Relaxed structures: In2AlAs3

One point defect at a time was put into In2AlAs3: As vacancy (next to 6 In); Al-on-As antisite (next to 6 In); O interstitial. The perfect cell has 24 atoms. Its lattice was held, and the atoms relaxed.

A neutral As vacancy (next to 6 In) in In2AlAs3 (P-3m1), 24-atom cell, relaxed in PBEsol:
23
Lattice="7.8264 0 0 -3.9132 6.7779 0 0 0 9.5358" pbc="T T T"
In 0.011 2.318 1.709
In 3.909 2.255 1.663
In -1.913 5.6 1.709
In 1.893 5.626 1.708
As 1.932 1.103 3.337
As 5.897 1.119 3.337
As 3.901 4.545 3.337
As -0.003 4.515 3.481
Al 1.946 3.372 4.765
Al 5.859 3.399 4.765
Al 0.012 6.774 4.765
Al 3.909 6.774 4.765
As 3.911 2.255 6.049
As -0.012 2.225 6.193
As -1.982 5.668 6.193
As 1.983 5.651 6.194
In 5.806 1.144 7.822
In 2 1.17 7.822
In 3.924 4.453 7.822
In -0.004 4.515 7.868
As 1.965 3.405 9.533
As 5.878 3.365 9.533
As -0.027 6.774 9.533

A neutral As vacancy (next to 6 In) in In2AlAs3 (P-3m1), 24-atom cell, relaxed in r2SCAN:
23
Lattice="7.8504 0 0 -3.9252 6.7986 0 0 0 9.611" pbc="T T T"
In 0.001 2.344 1.737
In 3.923 2.263 1.664
In -1.898 5.617 1.736
In 1.884 5.624 1.74
As 1.931 1.111 3.351
As 5.915 1.113 3.353
As 3.922 4.562 3.352
As -0.006 4.528 3.511
Al 1.955 3.39 4.801
Al 5.88 3.401 4.805
Al 0.003 6.795 4.803
Al 3.924 6.795 4.803
As 3.92 2.263 6.094
As -0.003 2.23 6.253
As -1.994 5.68 6.254
As 1.99 5.678 6.253
In 2.027 1.174 7.87
In 5.809 1.167 7.865
In 3.926 4.447 7.868
In -0.003 4.528 7.942
As 1.965 3.407 9.609
As 5.89 3.384 9.607
As -0.013 6.795 9.608

A neutral Al-on-As antisite (next to 6 In) in In2AlAs3 (P-3m1), 24-atom cell, relaxed in PBEsol:
24
Lattice="7.8264 0 0 -3.9132 6.7779 0 0 0 9.5358" pbc="T T T"
Al 7.805 0.013 0.015
As 5.899 3.323 0.016
As 1.992 3.461 0.011
As -0.097 6.774 0.018
In 0.054 2.325 1.733
In 3.902 2.26 1.672
In -1.97 5.575 1.735
In 1.865 5.675 1.735
As 1.972 1.099 3.409
As 5.884 1.178 3.406
As -0.02 4.529 3.425
As 3.846 4.511 3.411
Al 3.967 0.012 4.779
Al 7.817 0 4.783
Al 1.901 3.342 4.786
Al 5.824 3.443 4.782
As 3.894 2.27 6.14
As -0.068 2.265 6.159
As 1.962 5.611 6.158
As -1.933 5.691 6.154
In 5.769 1.108 7.833
In 1.958 1.21 7.831
In 3.97 4.479 7.83
In -0.01 4.519 7.893

A neutral O interstitial in In2AlAs3 (P-3m1), 24-atom cell, relaxed in PBEsol:
25
Lattice="7.8264 0 0 -3.9132 6.7779 0 0 0 9.5358" pbc="T T T"
As 1.916 3.726 0.118
As 0.1 0.094 0.202
In 3.73 2.209 1.478
In 0.008 2.399 1.743
In -1.862 5.478 1.707
In 1.892 5.981 1.774
As 2.018 0.977 3.359
O 3.422 5.73 3.37
As 5.736 1.495 3.464
As 4.201 4.042 3.452
As 0.298 4.522 3.543
Al 7.661 0.144 4.67
Al 2.074 3.166 4.843
Al 3.931 0.156 4.885
Al -1.707 3.659 5.029
As 1.868 5.614 6.121
As 0.046 2.225 6.215
As -2.136 5.909 6.151
As 4.023 2.347 6.335
In -0.084 4.531 7.82
In 5.958 0.959 7.944
In 1.983 1.336 8.03
In 3.946 4.65 7.971
As 5.85 3.283 9.464
As -0.088 6.705 9.51
